Relaxed structures: Ni3Sn2Sb2

Biaxial strain was applied to Ni3Sn2Sb2 in the (001) plane. Positive strain is tensile. Indices refer to the conventional cell of the ordered crystal (Cm). The atoms and the rest of the lattice relaxed, so that the only stress is the imposed one.

Ni3Sn2Sb2 (Cm), relaxed in LDA (VASP):
{"group": "Cm", "cell": {"a": 12.037, "b": 3.991, "c": 5.206, "beta": 103.62}, "sites": [["Ni", "2a", 0.2215, 0, 0.3367], ["Ni", "2a", 0.2839, 0.5, 0.6658], ["Ni", "2a", 0.498, 0.5, 0.0027], ["Sb", "2a", 0.325, 0.5, 0.1827], ["Sb", "2a", 0.4288, 0, 0.6928], ["Sn", "2a", 0.0739, 0.5, 0.3106], ["Sn", "2a", 0.169, 0, 0.8086]]}

Ni3Sn2Sb2 (Cm), -2% biaxial strain in the (001) plane, relaxed in LDA (VASP):
{"group": "Cm", "cell": {"a": 11.795, "b": 3.912, "c": 5.312, "beta": 103.39}, "sites": [["Ni", "2a", 0.2212, 0, 0.3378], ["Ni", "2a", 0.2841, 0.5, 0.6661], ["Ni", "2a", 0.4981, 0.5, 0.0026], ["Sb", "2a", 0.3245, 0.5, 0.1813], ["Sb", "2a", 0.4304, 0, 0.6923], ["Sn", "2a", 0.0723, 0.5, 0.3107], ["Sn", "2a", 0.1694, 0, 0.8092]]}

Ni3Sn2Sb2 (Cm), -1% biaxial strain in the (001) plane, relaxed in LDA (VASP):
{"group": "Cm", "cell": {"a": 11.916, "b": 3.952, "c": 5.257, "beta": 103.49}, "sites": [["Ni", "2a", 0.2213, 0, 0.337], ["Ni", "2a", 0.284, 0.5, 0.6661], ["Ni", "2a", 0.4981, 0.5, 0.0027], ["Sb", "2a", 0.3247, 0.5, 0.1821], ["Sb", "2a", 0.4295, 0, 0.6925], ["Sn", "2a", 0.0731, 0.5, 0.3107], ["Sn", "2a", 0.1692, 0, 0.8089]]}

Ni3Sn2Sb2 (Cm), +1% biaxial strain in the (001) plane, relaxed in LDA (VASP):
{"group": "Cm", "cell": {"a": 12.157, "b": 4.031, "c": 5.16, "beta": 103.8}, "sites": [["Ni", "2a", 0.0021, 0, 0.9974], ["Ni", "2a", 0.2164, 0, 0.3346], ["Ni", "2a", 0.2782, 0.5, 0.6631], ["Sb", "2a", 0.0718, 0.5, 0.307], ["Sb", "2a", 0.1749, 0, 0.8169], ["Sn", "2a", 0.3313, 0.5, 0.1917], ["Sn", "2a", 0.4254, 0, 0.6893]]}

Ni3Sn2Sb2 (Cm), +2% biaxial strain in the (001) plane, relaxed in LDA (VASP):
{"group": "Cm", "cell": {"a": 12.277, "b": 4.071, "c": 5.118, "beta": 104.02}, "sites": [["Ni", "2a", 0.2223, 0, 0.3375], ["Ni", "2a", 0.2833, 0.5, 0.6648], ["Ni", "2a", 0.4979, 0.5, 0.0025], ["Sb", "2a", 0.3253, 0.5, 0.1834], ["Sb", "2a", 0.4275, 0, 0.693], ["Sn", "2a", 0.0753, 0.5, 0.3108], ["Sn", "2a", 0.1684, 0, 0.808]]}

Ni3Sn2Sb2 (Cm), +2% biaxial strain in the (001) plane, other dimensions held, relaxed in LDA (VASP):
{"group": "Cm", "cell": {"a": 12.277, "b": 4.071, "c": 5.212, "beta": 103.89}, "sites": [["Ni", "2a", 0.2228, 0, 0.3378], ["Ni", "2a", 0.2832, 0.5, 0.6653], ["Ni", "2a", 0.4977, 0.5, 0.0023], ["Sb", "2a", 0.3248, 0.5, 0.1822], ["Sb", "2a", 0.4274, 0, 0.6928], ["Sn", "2a", 0.0753, 0.5, 0.3104], ["Sn", "2a", 0.1688, 0, 0.8091]]}
